Relaxed structures: GaAl6N3P4

In GaAl6N3P4, every P atom was replaced by As or Sb. Each began in the structure of GaAl6N3P4, and the atoms and the lattice relaxed within its symmetry.

GaAl6N3P4 (R3m), relaxed in PBEsol:
{"group": "R3m", "cell": {"a": 3.534, "c": 61.927}, "sites": [["Al", "3a", 0, 0, 0.1454], ["Al", "3a", 0, 0, 0.2921], ["Al", "3a", 0, 0, 0.425], ["Al", "3a", 0, 0, 0.5716], ["Al", "3a", 0, 0, 0.7045], ["Al", "3a", 0, 0, 0.8661], ["Ga", "3a", 0, 0, 0.9983], ["N", "3a", 0, 0, 0.0298], ["N", "3a", 0, 0, 0.3227], ["N", "3a", 0, 0, 0.8967], ["P", "3a", 0, 0, 0.1832], ["P", "3a", 0, 0, 0.4628], ["P", "3a", 0, 0, 0.6094], ["P", "3a", 0, 0, 0.7424]]}

GaAl6N3As4 (R3m), relaxed in PBEsol:
{"group": "R3m", "cell": {"a": 3.613, "c": 63.601}, "sites": [["Al", "3a", 0, 0, 0.1459], ["Al", "3a", 0, 0, 0.2935], ["Al", "3a", 0, 0, 0.4244], ["Al", "3a", 0, 0, 0.5716], ["Al", "3a", 0, 0, 0.7028], ["Al", "3a", 0, 0, 0.8676], ["As", "3a", 0, 0, 0.1839], ["As", "3a", 0, 0, 0.4625], ["As", "3a", 0, 0, 0.6097], ["As", "3a", 0, 0, 0.7411], ["Ga", "3a", 0, 0, 0.998], ["N", "3a", 0, 0, 0.0288], ["N", "3a", 0, 0, 0.3231], ["N", "3a", 0, 0, 0.8972]]}

GaAl6N3As4 (R3m), held on the lattice of GaAl6N3P4, relaxed in r2SCAN:
{"group": "R3m", "cell": {"a": 3.544, "c": 61.813}, "sites": [["Al", "3a", 0, 0, 0.1458], ["Al", "3a", 0, 0, 0.2933], ["Al", "3a", 0, 0, 0.4244], ["Al", "3a", 0, 0, 0.5716], ["Al", "3a", 0, 0, 0.7028], ["Al", "3a", 0, 0, 0.8674], ["As", "3a", 0, 0, 0.1838], ["As", "3a", 0, 0, 0.4625], ["As", "3a", 0, 0, 0.6096], ["As", "3a", 0, 0, 0.7411], ["Ga", "3a", 0, 0, 0.9979], ["N", "3a", 0, 0, 0.029], ["N", "3a", 0, 0, 0.3233], ["N", "3a", 0, 0, 0.8974]]}

GaAl6N3As4 (R3m), held on the lattice of GaAl6N3P4, relaxed in PBEsol:
{"group": "R3m", "cell": {"a": 3.534, "c": 61.917}, "sites": [["Al", "3a", 0, 0, 0.1322], ["Al", "3a", 0, 0, 0.2977], ["Al", "3a", 0, 0, 0.4286], ["Al", "3a", 0, 0, 0.5756], ["Al", "3a", 0, 0, 0.7064], ["Al", "3a", 0, 0, 0.8539], ["As", "3a", 0, 0, 0.2594], ["As", "3a", 0, 0, 0.3905], ["As", "3a", 0, 0, 0.5377], ["As", "3a", 0, 0, 0.8162], ["Ga", "3a", 0, 0, 0.0022], ["N", "3a", 0, 0, 0.1022], ["N", "3a", 0, 0, 0.6764], ["N", "3a", 0, 0, 0.9711]]}
